Relaxed structures from a DFT study of As on C's site in C (Fd-3m)

They can include metastable forms and reference structures, such as a clean host or a free molecule. Learned potentials proposed many of the starting structures, and made any amorphous part.

A periodic cell (AsC127, net moment 1 μB), relaxed in DD-RSH-CAM:
128
Lattice="7.1195 -7.1195 0 7.1195 0 7.1195 0 -7.1195 7.1195" pbc="T T T"
C 4.872 -3.981 1.331
C 3.139 -2.248 1.332
C 6.541 -5.65 1.452
C 1.471 -0.581 1.453
C 3.994 -4.891 2.225
C 2.228 -3.125 2.227
C 7.577 -8.493 2.259
C 5.744 -6.659 2.26
C 6.678 -7.56 3.115
C 4.872 -5.782 3.132
C 8.45 -5.787 3.116
C 3.115 -4.005 3.113
C 6.672 -3.981 3.132
C 1.339 -2.248 3.132
C 4.897 -2.226 3.112
C 3.138 -0.447 3.131
C 7.567 -10.234 4.004
C 5.783 -8.454 4.003
C 9.346 -8.458 4.01
C 4.003 -6.67 4.004
C 7.562 -6.673 4.005
C 2.227 -4.891 3.998
C 5.78 -4.891 4.01
C 4.003 -3.114 4.004
C 6.676 -9.342 4.893
C 4.896 -7.563 4.893
C 8.455 -7.564 4.894
C 3.137 -5.782 4.876
C 6.674 -5.784 4.894
C 10.232 -5.786 4.893
C 1.339 -3.98 4.876
C 4.896 -4.003 4.895
C 8.453 -4.006 4.893
C 3.115 -2.224 4.895
C 6.673 -2.247 4.876
C 4.872 -0.446 4.876
C 7.577 -11.975 5.749
C 2.264 -6.658 5.749
C 5.783 -10.228 5.78
C 9.347 -10.224 5.78
C 4.008 -8.454 5.781
C 7.564 -8.451 5.782
C 11.114 -8.457 5.782
C 5.786 -6.674 5.783
C 9.341 -6.674 5.782
C 4.013 -4.889 5.782
C 7.563 -4.896 5.783
C 5.779 -3.125 5.782
C 1.47 -5.648 6.555
C 6.542 -0.578 6.556
C 6.676 -11.11 6.673
C 4.898 -9.342 6.673
C 8.455 -9.338 6.673
C 3.13 -7.562 6.675
C 6.677 -7.563 6.673
C 10.229 -7.564 6.673
C 4.901 -5.783 6.673
C 8.454 -5.785 6.673
C 12 -5.785 6.675
C 3.139 -3.98 6.676
C 6.674 -4.01 6.674
C 10.232 -4.007 6.673
C 4.872 -2.248 6.677
C 8.453 -2.239 6.675
As 7.563 -13.793 7.564
C 5.742 -11.973 7.57
C 9.385 -11.972 7.554
C 4.004 -10.234 7.564
C 7.564 -10.223 7.563
C 11.124 -10.233 7.563
C 2.266 -8.496 7.573
C 5.785 -8.453 7.562
C 9.341 -8.452 7.564
C 12.862 -8.494 7.557
C 4.014 -6.674 7.563
C 7.563 -6.674 7.564
C 11.113 -6.674 7.563
C 5.785 -4.896 7.565
C 9.341 -4.896 7.563
C 7.564 -3.125 7.564
C 8.453 -11.109 8.452
C 6.674 -9.338 8.453
C 10.232 -9.341 8.454
C 4.901 -7.565 8.454
C 8.454 -7.563 8.454
C 12 -7.562 8.452
C 3.13 -5.786 8.452
C 6.677 -5.786 8.454
C 10.229 -5.783 8.454
C 4.898 -4.006 8.454
C 8.456 -4.01 8.454
C 6.676 -2.238 8.453
C 11.128 -12.013 9.346
C 5.779 -10.223 9.345
C 9.342 -10.229 9.345
C 12.903 -10.239 9.347
C 4.014 -8.459 9.346
C 7.563 -8.452 9.344
C 11.117 -8.453 9.346
C 5.786 -6.674 9.344
C 9.341 -6.674 9.345
C 7.564 -4.897 9.345
C 9.384 -13.809 9.378
C 7.548 -11.973 9.379
C 10.234 -11.124 10.232
C 8.453 -9.341 10.234
C 12.014 -9.343 10.233
C 6.674 -7.564 10.233
C 10.232 -7.563 10.234
C 4.896 -5.786 10.234
C 8.454 -5.784 10.233
C 6.676 -4.006 10.234
C 11.123 -13.797 11.123
C 9.342 -12.014 11.123
C 12.902 -12.014 11.124
C 7.559 -10.234 11.123
C 11.122 -10.234 11.123
C 5.78 -8.457 11.117
C 9.342 -8.454 11.124
C 7.562 -6.674 11.122
C 12.014 -11.124 12.013
C 10.234 -9.343 12.014
C 8.45 -7.561 12.011
C 6.677 -5.787 12.012
C 12.863 -13.808 12.868
C 11.117 -12.014 12.9
C 9.342 -10.239 12.901
C 7.548 -8.494 12.868

A periodic cell (AsC127, charge -1, net moment 2 μB), relaxed in DD-RSH-CAM:
128
Lattice="7.1195 -7.1195 0 7.1195 0 7.1195 0 -7.1195 7.1195" pbc="T T T"
C 4.872 -3.971 1.342
C 3.128 -2.24 1.333
C 1.45 -0.563 1.446
C 6.545 -5.605 1.502
C 3.994 -4.884 2.234
C 2.221 -3.119 2.23
C 7.568 -8.48 2.254
C 5.746 -6.64 2.27
C 6.676 -7.551 3.118
C 4.87 -5.77 3.144
C 8.447 -5.777 3.126
C 3.11 -4.001 3.117
C 6.674 -3.97 3.145
C 1.331 -2.242 3.134
C 4.893 -2.219 3.115
C 3.127 -0.441 3.131
C 7.562 -10.231 4.007
C 9.34 -8.454 4.011
C 5.781 -8.447 4.007
C 3.999 -6.664 4.011
C 7.559 -6.667 4.011
C 2.22 -4.887 4.002
C 5.774 -4.881 4.018
C 4 -3.111 4.007
C 6.673 -9.338 4.897
C 4.892 -7.558 4.897
C 8.453 -7.56 4.899
C 3.126 -5.781 4.884
C 6.672 -5.777 4.899
C 10.236 -5.783 4.899
C 1.332 -3.981 4.881
C 4.894 -4.002 4.899
C 8.453 -4.005 4.896
C 6.674 -2.252 4.869
C 3.11 -2.221 4.897
C 4.87 -0.452 4.87
C 7.567 -11.982 5.76
C 5.783 -10.226 5.788
C 9.341 -10.223 5.784
C 11.114 -8.458 5.78
C 4.002 -8.45 5.786
C 7.561 -8.448 5.787
C 2.249 -6.657 5.758
C 5.782 -6.668 5.787
C 9.344 -6.672 5.787
C 4.005 -4.888 5.786
C 7.56 -4.893 5.786
C 5.775 -3.124 5.779
C 6.545 -0.617 6.512
C 1.45 -5.658 6.568
C 6.675 -11.109 6.685
C 4.893 -9.339 6.678
C 8.454 -9.335 6.678
C 3.117 -7.559 6.679
C 6.674 -7.558 6.677
C 10.237 -7.561 6.677
C 4.895 -5.78 6.677
C 8.455 -5.782 6.677
C 12.021 -5.79 6.686
C 3.128 -3.982 6.681
C 6.672 -4.008 6.674
C 10.236 -4.006 6.678
C 4.872 -2.251 6.672
C 8.451 -2.239 6.672
C 12.865 -8.498 7.541
As 7.485 -13.79 7.567
C 5.746 -11.964 7.592
C 9.37 -11.976 7.558
C 4 -10.229 7.571
C 7.56 -10.219 7.57
C 11.12 -10.233 7.563
C 2.251 -8.486 7.576
C 5.782 -8.449 7.567
C 9.344 -8.448 7.567
C 4.003 -6.671 7.567
C 7.562 -6.671 7.567
C 11.123 -6.671 7.567
C 5.782 -4.893 7.566
C 9.344 -4.894 7.567
C 7.561 -3.121 7.563
C 12.022 -7.552 8.448
C 6.674 -2.233 8.448
C 8.45 -11.102 8.461
C 6.672 -9.334 8.46
C 10.236 -9.336 8.455
C 4.895 -7.562 8.456
C 8.455 -7.559 8.457
C 3.117 -5.783 8.454
C 6.674 -5.783 8.456
C 10.237 -5.781 8.457
C 4.893 -4.004 8.456
C 8.453 -4.007 8.455
C 11.121 -12.012 9.348
C 9.342 -10.223 9.348
C 12.901 -10.236 9.345
C 4.004 -8.453 9.347
C 7.561 -8.448 9.347
C 11.126 -8.445 9.345
C 5.782 -6.673 9.346
C 9.344 -6.67 9.346
C 7.562 -4.894 9.347
C 9.369 -13.804 9.375
C 7.543 -11.954 9.398
C 5.774 -10.217 9.354
C 10.233 -11.12 10.236
C 8.452 -9.338 10.237
C 12.017 -9.338 10.234
C 6.672 -7.565 10.233
C 10.236 -7.559 10.235
C 4.893 -5.783 10.236
C 8.453 -5.782 10.235
C 6.672 -4.004 10.236
C 11.119 -13.796 11.123
C 9.341 -12.01 11.129
C 12.901 -12.014 11.127
C 7.555 -10.231 11.127
C 11.123 -10.23 11.127
C 5.775 -8.46 11.116
C 9.341 -8.451 11.123
C 7.56 -6.675 11.122
C 12.017 -11.123 12.018
C 10.232 -9.341 12.017
C 8.448 -7.565 12.008
C 6.676 -5.792 12.015
C 12.866 -13.821 12.863
C 11.126 -12.016 12.908
C 9.342 -10.239 12.904
C 7.543 -8.507 12.855

A periodic cell (AsC127, charge -1), relaxed in DD-RSH-CAM:
128
Lattice="7.1195 -7.1195 0 7.1195 0 7.1195 0 -7.1195 7.1195" pbc="T T T"
C 4.869 -3.978 1.326
C 3.142 -2.25 1.328
C 6.536 -5.645 1.443
C 1.477 -0.588 1.441
C 3.994 -4.889 2.225
C 2.229 -3.125 2.227
C 7.58 -8.491 2.251
C 5.744 -6.653 2.254
C 6.681 -7.556 3.103
C 4.87 -5.781 3.127
C 8.446 -5.789 3.103
C 3.114 -4.003 3.113
C 6.671 -3.978 3.129
C 1.34 -2.25 3.128
C 4.897 -2.227 3.111
C 3.138 -0.448 3.127
C 7.57 -10.234 4.004
C 5.785 -8.451 3.998
C 9.347 -8.459 4.007
C 4.003 -6.667 4.004
C 7.561 -6.673 3.999
C 2.228 -4.888 4.001
C 5.778 -4.888 4.006
C 4.003 -3.114 4.004
C 6.677 -9.34 4.89
C 4.897 -7.561 4.891
C 8.454 -7.563 4.889
C 3.139 -5.781 4.88
C 6.674 -5.784 4.89
C 10.232 -5.787 4.89
C 1.341 -3.978 4.88
C 4.897 -4.002 4.897
C 8.452 -4.007 4.891
C 3.114 -2.225 4.895
C 6.671 -2.25 4.879
C 4.87 -0.448 4.88
C 7.581 -11.977 5.756
C 5.786 -10.226 5.778
C 9.349 -10.223 5.78
C 4.01 -8.452 5.779
C 11.113 -8.458 5.783
C 7.565 -8.45 5.779
C 2.264 -6.652 5.755
C 5.787 -6.673 5.78
C 9.34 -6.676 5.78
C 4.014 -4.886 5.782
C 7.562 -4.896 5.781
C 5.776 -3.125 5.782
C 1.479 -5.64 6.565
C 6.535 -0.587 6.565
C 6.678 -11.108 6.674
C 4.899 -9.341 6.672
C 8.457 -9.337 6.674
C 3.132 -7.561 6.675
C 6.678 -7.561 6.672
C 10.23 -7.564 6.673
C 4.903 -5.781 6.674
C 8.454 -5.786 6.672
C 12 -5.787 6.676
C 3.143 -3.977 6.68
C 6.674 -4.011 6.674
C 10.232 -4.009 6.672
C 4.869 -2.25 6.682
C 8.452 -2.242 6.676
As 7.559 -13.792 7.562
C 5.741 -11.973 7.568
C 9.388 -11.969 7.557
C 4.005 -10.234 7.563
C 7.564 -10.221 7.563
C 11.124 -10.233 7.565
C 2.267 -8.498 7.569
C 5.786 -8.453 7.561
C 9.341 -8.451 7.565
C 12.859 -8.496 7.559
C 4.015 -6.674 7.563
C 7.563 -6.674 7.564
C 11.111 -6.674 7.564
C 5.786 -4.895 7.566
C 9.341 -4.897 7.562
C 7.564 -3.128 7.564
C 8.453 -11.106 8.452
C 6.674 -9.338 8.453
C 10.232 -9.339 8.456
C 4.902 -7.566 8.453
C 8.454 -7.562 8.456
C 11.999 -7.56 8.452
C 3.131 -5.787 8.451
C 6.678 -5.787 8.456
C 10.23 -5.783 8.454
C 4.899 -4.007 8.456
C 8.457 -4.011 8.454
C 6.678 -2.24 8.453
C 11.129 -12.016 9.348
C 5.775 -10.222 9.344
C 9.34 -10.226 9.347
C 12.906 -10.241 9.349
C 4.014 -8.462 9.345
C 7.561 -8.452 9.347
C 11.116 -8.45 9.348
C 5.786 -6.676 9.347
C 9.341 -6.671 9.347
C 7.565 -4.898 9.348
C 9.382 -13.815 9.371
C 7.542 -11.974 9.373
C 10.233 -11.125 10.232
C 8.452 -9.34 10.236
C 12.015 -9.343 10.232
C 6.675 -7.564 10.238
C 10.231 -7.561 10.237
C 4.897 -5.787 10.236
C 8.455 -5.785 10.238
C 6.677 -4.008 10.237
C 11.122 -13.801 11.122
C 9.339 -12.016 11.118
C 12.904 -12.017 11.129
C 7.554 -10.234 11.123
C 11.122 -10.234 11.123
C 5.778 -8.46 11.121
C 9.339 -8.452 11.129
C 7.561 -6.675 11.129
C 12.015 -11.125 12.014
C 10.233 -9.343 12.015
C 8.446 -7.559 12.023
C 6.681 -5.792 12.025
C 12.864 -13.815 12.874
C 11.116 -12.018 12.899
C 9.34 -10.241 12.901
C 7.542 -8.494 12.873
